Relaxed structures: InGaNAs

One point defect at a time was put into InGaNAs: Ga-on-In antisite (next to 1 As and 3 N); O interstitial. The perfect cell has 32 atoms. Its lattice was held, and the atoms relaxed.

InGaNAs (Cm), relaxed in r2SCAN+D4:
{"group": "Cm", "cell": {"a": 13.782, "b": 3.718, "c": 6.518, "beta": 116.67}, "sites": [["As", "2a", 0.1685, 0, 0.5013], ["As", "2a", 0.4577, 0.5, 0.6328], ["Ga", "2a", 0.0198, 0.5, 0.8962], ["Ga", "2a", 0.4788, 0.5, 0.2676], ["In", "2a", 0.2496, 0, 0.9407], ["In", "2a", 0.255, 0.5, 0.391], ["N", "2a", 0.1845, 0.5, 0.023], ["N", "2a", 0.4361, 0, 0.0975]]}

A neutral Ga-on-In antisite (next to 1 As and 3 N) in InGaNAs (Cm), 32-atom cell, relaxed in r2SCAN:
32
Lattice="0 7.4623 0 -3.1531 3.7312 5.7394 10.9881 3.7312 5.6572" pbc="T T T"
N 0.186 1.866 1.307
N 0.321 5.597 1.424
Ga -0.64 3.753 1.82
Ga -0.64 7.441 1.82
In 2.139 1.866 2.481
Ga 2.118 5.597 2.549
N 2.366 3.855 3.644
N 2.366 7.338 3.644
As -1.665 3.738 4.143
As 5.464 5.597 4.063
As -1.665 7.456 4.143
As 5.365 9.328 4.068
Ga 4.077 3.775 4.83
Ga 4.077 7.418 4.83
In 0.708 3.729 5.033
In 7.795 5.597 5.038
In 0.708 7.465 5.033
In 7.736 9.328 4.972
As 8.122 7.495 6.624
As 8.122 11.161 6.624
As 1.011 5.597 6.651
As 0.905 9.328 6.712
N 4.091 7.454 6.953
N 4.091 11.201 6.953
Ga 3.188 9.328 7.437
Ga 3.231 5.597 7.464
In 6.068 7.467 8.201
In 6.068 11.188 8.201
N 6.315 9.328 9.428
N 6.317 13.059 9.427
Ga 7.999 9.328 10.587
Ga 8.03 13.059 10.58

A neutral Ga-on-In antisite (next to 1 As and 3 N) in InGaNAs (Cm), 32-atom cell, relaxed in PBEsol:
32
Lattice="0 7.3695 0 -3.1747 3.6847 5.7565 10.9801 3.6847 5.6282" pbc="T T T"
N 0.2 1.842 1.3
N 0.331 5.527 1.419
Ga -0.615 3.7 1.806
Ga -0.615 7.354 1.806
In 2.141 1.842 2.492
Ga 2.111 5.527 2.56
N 2.349 3.805 3.656
N 2.349 7.249 3.656
As 5.453 5.527 4.009
As 5.337 9.212 4.008
As -1.694 3.686 4.113
As -1.694 7.368 4.113
Ga 4.056 3.732 4.832
Ga 4.056 7.322 4.832
In 7.695 9.212 4.927
In 0.667 3.678 5.02
In 7.763 5.527 5.024
In 0.667 7.376 5.02
As 8.107 7.419 6.635
As 8.107 11.005 6.635
As 0.996 5.527 6.675
As 0.893 9.212 6.745
N 4.092 7.364 6.94
N 4.092 11.06 6.94
Ga 3.246 5.527 7.444
Ga 3.206 9.212 7.41
In 6.046 7.374 8.211
In 6.046 11.049 8.211
N 6.277 9.212 9.45
N 6.287 12.897 9.446
Ga 7.964 9.212 10.585
Ga 7.992 12.897 10.603

A neutral Ga-on-In antisite (next to 1 As and 3 N) in InGaNAs (Cm), 32-atom cell, relaxed in r2SCAN+D4:
32
Lattice="0 7.4367 0 -3.1387 3.7184 5.713 10.9531 3.7184 5.6394" pbc="T T T"
N 0.188 1.859 1.303
N 0.323 5.578 1.417
Ga -0.631 3.738 1.813
Ga -0.631 7.417 1.813
In 2.135 1.859 2.472
Ga 2.113 5.578 2.537
N 2.36 3.842 3.626
N 2.36 7.313 3.626
As 5.446 5.578 4.048
As -1.661 3.724 4.123
As -1.661 7.431 4.123
As 5.343 9.296 4.051
Ga 4.061 3.763 4.812
Ga 4.061 7.392 4.812
In 0.703 3.715 5.011
In 7.767 5.578 5.023
In 0.703 7.441 5.011
In 7.705 9.296 4.953
As 1.015 5.578 6.623
As 8.101 7.471 6.602
As 8.101 11.121 6.602
As 0.91 9.296 6.686
N 4.083 7.429 6.927
N 4.083 11.162 6.927
Ga 3.229 5.578 7.435
Ga 3.188 9.296 7.407
In 6.051 7.441 8.169
In 6.051 11.15 8.169
N 6.298 9.296 9.39
N 6.3 13.014 9.39
Ga 7.974 9.296 10.547
Ga 8.004 13.014 10.547

A neutral O interstitial in InGaNAs (Cm), 32-atom cell, relaxed in r2SCAN:
33
Lattice="0 7.4623 0 -3.1531 3.7312 5.7394 10.9881 3.7312 5.6572" pbc="T T T"
N 0.095 1.894 1.298
N 0.079 5.541 1.353
Ga -0.634 3.713 1.817
Ga -0.812 7.501 1.822
In 2.12 1.827 2.363
In 2.1 5.623 2.387
N 2.614 3.722 3.517
N 2.359 7.464 3.631
O -0.556 3.589 3.67
As 5.469 5.671 4.013
As 5.455 9.266 3.993
As -1.756 7.533 4.126
Ga 4.246 3.736 4.739
Ga 4.035 7.467 4.793
In 0.641 7.446 4.927
In 1.115 3.668 4.973
As -1.776 3.772 5.045
In 7.703 5.774 5.167
In 7.678 9.168 5.162
As 1.008 5.584 6.535
As 1.009 9.263 6.59
As 7.995 11.199 6.56
N 4.087 7.467 6.929
N 4.097 11.199 6.861
As 8.036 7.476 7.005
Ga 3.224 5.604 7.383
Ga 3.234 9.333 7.401
In 5.982 11.213 8.179
In 5.879 7.466 8.387
N 6.154 9.418 9.473
N 6.153 12.995 9.498
Ga 7.848 9.405 10.534
Ga 7.815 13.065 10.633

A neutral O interstitial in InGaNAs (Cm), 32-atom cell, relaxed in PBEsol:
33
Lattice="0 7.3695 0 -3.1747 3.6847 5.7565 10.9801 3.6847 5.6282" pbc="T T T"
N 0.115 1.851 1.277
N 0.072 5.472 1.4
Ga -0.627 3.642 1.843
Ga -0.78 7.41 1.814
In 2.14 1.792 2.335
In 2.081 5.552 2.413
N 2.607 3.66 3.519
N 2.337 7.378 3.647
O -0.587 3.393 3.701
As 5.434 9.15 3.91
As 5.48 5.63 3.976
As -1.81 7.538 4.098
Ga 4.247 3.702 4.725
Ga 4.008 7.386 4.798
In 0.578 7.31 4.889
In 1.118 3.462 4.972
As -1.754 3.794 5.103
In 7.631 9.074 5.112
In 7.695 5.742 5.164
As 0.982 5.434 6.491
As 7.982 11.071 6.569
As 0.989 9.024 6.674
N 4.097 11.072 6.832
N 4.081 7.389 6.901
As 8.024 7.443 7.023
Ga 3.215 5.546 7.328
Ga 3.252 9.24 7.385
In 5.961 11.1 8.178
In 5.845 7.386 8.38
N 6.108 9.32 9.471
N 6.121 12.859 9.515
Ga 7.819 9.344 10.482
Ga 7.758 12.974 10.689

A neutral O interstitial in InGaNAs (Cm), 32-atom cell, relaxed in r2SCAN+D4:
33
Lattice="0 7.4367 0 -3.1387 3.7184 5.713 10.9531 3.7184 5.6394" pbc="T T T"
N 0.097 1.884 1.286
N 0.077 5.523 1.354
Ga -0.627 3.696 1.809
Ga -0.803 7.469 1.81
In 2.116 1.821 2.346
In 2.092 5.605 2.379
N 2.613 3.709 3.496
N 2.35 7.442 3.614
O -0.547 3.55 3.657
As 5.456 5.657 4
As 5.437 9.232 3.972
As -1.757 7.517 4.101
Ga 4.239 3.725 4.717
Ga 4.017 7.443 4.774
In 0.63 7.424 4.9
In 1.123 3.642 4.955
As -1.761 3.763 5.028
In 7.645 9.127 5.15
In 7.677 5.771 5.161
As 1.012 5.564 6.5
As 7.975 11.161 6.529
As 1.013 9.222 6.573
N 4.09 11.161 6.83
N 4.078 7.443 6.899
As 8.011 7.458 7.006
Ga 3.221 5.586 7.348
Ga 3.235 9.304 7.372
In 5.969 11.176 8.143
In 5.85 7.441 8.365
N 6.133 9.389 9.437
N 6.132 12.949 9.463
Ga 7.827 9.375 10.487
Ga 7.788 13.028 10.596
